Relaxed structures: MgCd2HgTe4

One point defect at a time was put into MgCd2HgTe4: Mg vacancy; Te vacancy (next to 2 Cd and 2 Hg); Te vacancy (next to 2 Cd and 2 Mg). The perfect cell has 32 atoms. Its lattice was held, and the atoms relaxed.

A neutral Mg vacancy in MgCd2HgTe4 (Amm2), 32-atom cell, relaxed in r2SCAN:
{"group": "Cmm2", "cell": {"a": 9.265, "b": 18.469, "c": 13.069}, "sites": [["Cd", "8f", 0.2405, 0.3734, 0.7438], ["Cd", "8f", 0.2496, 0.1196, 0.2557], ["Hg", "2a", 0, 0, 0.9997], ["Hg", "2b", 0, 0.5, 0.0023], ["Hg", "4e", 0, 0.2549, 0.5084], ["Mg", "2a", 0, 0, 0.4915], ["Mg", "4e", 0, 0.2493, 0.9979], ["Te", "4c", 0.25, 0.25, 0.3754], ["Te", "4c", 0.25, 0.25, 0.8755], ["Te", "4d", 0.2371, 0.5, 0.3863], ["Te", "4d", 0.2493, 0.5, 0.8725], ["Te", "4e", 0, 0.1232, 0.6241], ["Te", "4e", 0, 0.126, 0.1258], ["Te", "4e", 0, 0.3727, 0.1257], ["Te", "4e", 0, 0.3871, 0.6132]]}

A neutral Mg vacancy in MgCd2HgTe4 (Amm2), 32-atom cell, relaxed in PBEsol:
{"group": "Cmm2", "cell": {"a": 9.186, "b": 18.307, "c": 12.953}, "sites": [["Cd", "8f", 0.2394, 0.3741, 0.7424], ["Cd", "8f", 0.2497, 0.3813, 0.2573], ["Hg", "2a", 0, 0, 0.9999], ["Hg", "2b", 0, 0.5, 0.0019], ["Hg", "4e", 0, 0.2554, 0.5082], ["Mg", "2a", 0, 0, 0.4882], ["Mg", "4e", 0, 0.2487, 0.998], ["Te", "4c", 0.25, 0.25, 0.3757], ["Te", "4c", 0.25, 0.25, 0.873], ["Te", "4d", 0.2288, 0.5, 0.3903], ["Te", "4d", 0.2495, 0.5, 0.8722], ["Te", "4e", 0, 0.1237, 0.6236], ["Te", "4e", 0, 0.125, 0.1282], ["Te", "4e", 0, 0.3732, 0.1267], ["Te", "4e", 0, 0.3898, 0.6102]]}

A neutral Te vacancy (next to 2 Cd and 2 Hg) in MgCd2HgTe4 (Amm2), 32-atom cell, relaxed in r2SCAN:
31
Lattice="-9.2649 0 0 4.6324 -9.2347 0 0 0 13.0691" pbc="T T T"
Mg 2.248 -4.671 0.175
Mg -2.384 -4.552 0.175
Hg -1.678 -9.229 0.418
Te 2.247 -7.088 1.501
Te -2.385 -2.135 1.501
Te -2.398 -6.879 1.754
Te -7.031 -2.345 1.754
Cd -4.87 -6.96 3.265
Cd 0.071 -6.93 3.258
Cd -4.561 -2.293 3.258
Cd -0.238 -2.264 3.265
Te -4.708 -4.62 4.928
Te -0.075 -4.604 4.928
Te -0.083 -9.229 4.985
Te 4.527 -9.229 5.006
Mg -2.41 -9.229 6.541
Mg 2.217 -9.229 6.568
Hg -2.391 -4.666 6.554
Hg 2.242 -4.558 6.554
Te 2.129 -6.933 8.215
Te -2.504 -2.29 8.215
Te -2.414 -6.987 8.266
Te -7.046 -2.237 8.266
Cd -4.797 -6.673 9.703
Cd -0.165 -2.55 9.703
Cd -0.146 -6.951 9.995
Cd -4.779 -2.273 9.995
Hg 3.796 -9.229 11.431
Te 0.284 -9.229 11.569
Te -4.713 -4.633 11.608
Te -0.08 -4.59 11.608

A neutral Te vacancy (next to 2 Cd and 2 Hg) in MgCd2HgTe4 (Amm2), 32-atom cell, relaxed in PBEsol:
31
Lattice="-9.1864 0 0 4.5932 -9.1537 0 0 0 12.9526" pbc="T T T"
Mg 2.241 -4.651 0.18
Mg -2.353 -4.492 0.18
Hg -1.645 -9.148 0.466
Te 2.234 -7.09 1.462
Te -2.36 -2.053 1.462
Te -2.364 -6.806 1.763
Te -6.957 -2.337 1.763
Cd -4.832 -6.895 3.228
Cd 0.094 -6.863 3.228
Cd -4.5 -2.28 3.228
Cd -0.238 -2.248 3.228
Te -0.069 -9.148 4.918
Te 4.498 -9.148 4.941
Te -4.664 -4.581 4.88
Te -0.071 -4.562 4.88
Mg -2.376 -9.148 6.48
Mg 2.207 -9.148 6.512
Hg -2.369 -4.644 6.505
Hg 2.225 -4.499 6.505
Te 2.107 -6.854 8.141
Te -2.487 -2.289 8.141
Te -2.391 -6.926 8.211
Te -6.984 -2.217 8.211
Cd -4.763 -6.679 9.652
Cd -0.169 -2.464 9.652
Cd -0.135 -6.883 9.91
Cd -4.728 -2.26 9.91
Hg 3.535 -9.148 11.196
Te 0.306 -9.148 11.486
Te -4.662 -4.603 11.496
Te -0.068 -4.54 11.496

A neutral Te vacancy (next to 2 Cd and 2 Mg) in MgCd2HgTe4 (Amm2), 32-atom cell, relaxed in r2SCAN:
{"group": "Cmm2", "cell": {"a": 9.265, "b": 18.469, "c": 13.069}, "sites": [["Cd", "4e", 0, 0.0767, 0.2648], ["Cd", "4e", 0, 0.1237, 0.7529], ["Cd", "4e", 0, 0.3648, 0.243], ["Cd", "4e", 0, 0.3721, 0.7481], ["Hg", "4c", 0.25, 0.25, 0.4802], ["Hg", "4d", 0.2398, 0.5, 0.0049], ["Mg", "4c", 0.25, 0.25, 0.004], ["Mg", "4d", 0.211, 0.5, 0.5152], ["Te", "2a", 0, 0, 0.8793], ["Te", "2b", 0, 0.5, 0.3668], ["Te", "2b", 0, 0.5, 0.8694], ["Te", "4e", 0, 0.2317, 0.3606], ["Te", "4e", 0, 0.2499, 0.8795], ["Te", "8f", 0.2411, 0.1257, 0.1296], ["Te", "8f", 0.2481, 0.1271, 0.6206]]}

A neutral Te vacancy (next to 2 Cd and 2 Mg) in MgCd2HgTe4 (Amm2), 32-atom cell, relaxed in PBEsol:
{"group": "Cmm2", "cell": {"a": 9.186, "b": 18.307, "c": 12.953}, "sites": [["Cd", "4e", 0, 0.0776, 0.2699], ["Cd", "4e", 0, 0.1242, 0.7521], ["Cd", "4e", 0, 0.3648, 0.242], ["Cd", "4e", 0, 0.3734, 0.7473], ["Hg", "4c", 0.25, 0.25, 0.4817], ["Hg", "4d", 0.2421, 0.5, 0.0047], ["Mg", "4c", 0.25, 0.25, 0.005], ["Mg", "4d", 0.2181, 0.5, 0.5092], ["Te", "2a", 0, 0, 0.8785], ["Te", "2b", 0, 0.5, 0.3633], ["Te", "2b", 0, 0.5, 0.8711], ["Te", "4e", 0, 0.2315, 0.3604], ["Te", "4e", 0, 0.2506, 0.8784], ["Te", "8f", 0.2383, 0.1248, 0.1318], ["Te", "8f", 0.248, 0.1272, 0.6203]]}
